Relaxed structures: SrZn2GeSi

Films of SrZn2GeSi with (100) faces were cut to different thicknesses. Each has the bulk's composition, and bare surfaces. The in-plane lattice was held at the bulk's, and all atoms relaxed.

SrZn2GeSi (I4mm), relaxed in PBEsol:
{"group": "I4mm", "cell": {"a": 4.327, "c": 10.214}, "sites": [["Ge", "2a", 0, 0, 0.6164], ["Si", "2a", 0, 0, 0.3772], ["Sr", "2a", 0, 0, 0.0005], ["Zn", "4b", 0, 0.5, 0.2523]]}

The (100) surface of SrZn2GeSi (I4mm), 4.3 Å film, relaxed in r2SCAN:
10
Lattice="10.2929 0 0 0 4.3639 0 0 0 15.1636" pbc="T T F"
Zn 2.399 0 6.515
Zn 7.924 0 6.496
Ge 1.207 2.182 6.537
Sr 5.154 2.182 6.479
Si 9.034 2.182 6.577
Si 3.887 0 8.586
Ge 6.353 0 8.626
Zn 7.546 2.182 8.649
Sr 0.008 0 8.685
Zn 2.778 2.182 8.667

The (100) surface of SrZn2GeSi (I4mm), 4.3 Å film, relaxed in PBEsol:
10
Lattice="10.2139 0 0 0 4.3272 0 0 0 15.1636" pbc="T T F"
Zn 2.413 0 6.499
Zn 7.829 0 6.512
Ge 1.201 2.164 6.516
Sr 5.123 2.164 6.499
Si 8.955 2.164 6.581
Si 3.848 0 8.582
Ge 6.308 0 8.647
Sr 0.016 0 8.665
Zn 2.722 2.164 8.651
Zn 7.52 2.164 8.664

The (100) surface of SrZn2GeSi (I4mm), 6.5 Å film, relaxed in r2SCAN:
15
Lattice="10.2929 0 0 0 4.3639 0 0 0 17.3272" pbc="T T F"
Ge 1.197 2.182 6.374
Si 9.042 2.182 6.432
Zn 2.471 0 6.467
Zn 7.939 0 6.459
Sr 5.111 2.182 6.51
Sr 0.015 0 8.664
Si 3.85 0 8.664
Ge 6.34 0 8.664
Zn 2.433 2.182 8.664
Zn 7.853 2.182 8.664
Sr 5.111 2.182 10.818
Zn 2.471 0 10.86
Zn 7.939 0 10.869
Si 9.042 2.182 10.896
Ge 1.197 2.182 10.953

The (100) surface of SrZn2GeSi (I4mm), 6.5 Å film, relaxed in PBEsol:
15
Lattice="10.2139 0 0 0 4.3272 0 0 0 17.3272" pbc="T T F"
Ge 1.195 2.164 6.37
Si 8.965 2.164 6.437
Zn 2.46 0 6.5
Zn 7.847 0 6.467
Sr 5.083 2.164 6.539
Sr 0.005 0 8.664
Si 3.822 0 8.664
Ge 6.314 0 8.664
Zn 2.408 2.164 8.664
Zn 7.81 2.164 8.664
Zn 2.46 0 10.827
Sr 5.083 2.164 10.788
Zn 7.847 0 10.86
Si 8.965 2.164 10.89
Ge 1.195 2.164 10.957

The (100) surface of SrZn2GeSi (I4mm), 8.7 Å film, relaxed in r2SCAN:
20
Lattice="10.2929 0 0 0 4.3639 0 0 0 19.4909" pbc="T T F"
Zn 7.993 0 6.434
Zn 2.352 0 6.509
Ge 1.208 2.182 6.454
Sr 5.152 2.182 6.504
Si 9.021 2.182 6.518
Si 3.88 0 8.527
Ge 6.362 0 8.512
Sr 10.29 0 8.739
Zn 2.536 2.182 8.701
Zn 7.789 2.182 8.734
Zn 2.642 0 10.756
Zn 7.683 0 10.79
Sr 5.144 2.182 10.752
Ge 1.216 2.182 10.979
Si 9.026 2.182 10.964
Sr 0.005 0 12.987
Si 3.875 0 12.973
Ge 6.355 0 13.036
Zn 7.499 2.182 12.982
Zn 2.846 2.182 13.057

The (100) surface of SrZn2GeSi (I4mm), 8.7 Å film, relaxed in PBEsol:
20
Lattice="10.2139 0 0 0 4.3272 0 0 0 19.4909" pbc="T T F"
Zn 2.359 0 6.525
Zn 7.903 0 6.452
Ge 1.202 2.164 6.461
Sr 5.115 2.164 6.532
Si 8.944 2.164 6.537
Si 3.852 0 8.541
Ge 6.321 0 8.532
Sr 10.209 0 8.738
Zn 2.512 2.164 8.702
Zn 7.734 2.164 8.746
Zn 2.627 0 10.744
Zn 7.619 0 10.789
Sr 5.102 2.164 10.753
Si 8.959 2.164 10.949
Ge 1.214 2.164 10.959
Sr 0.008 0 12.959
Si 3.837 0 12.953
Ge 6.309 0 13.03
Zn 2.796 2.164 13.039
Zn 7.466 2.164 12.966
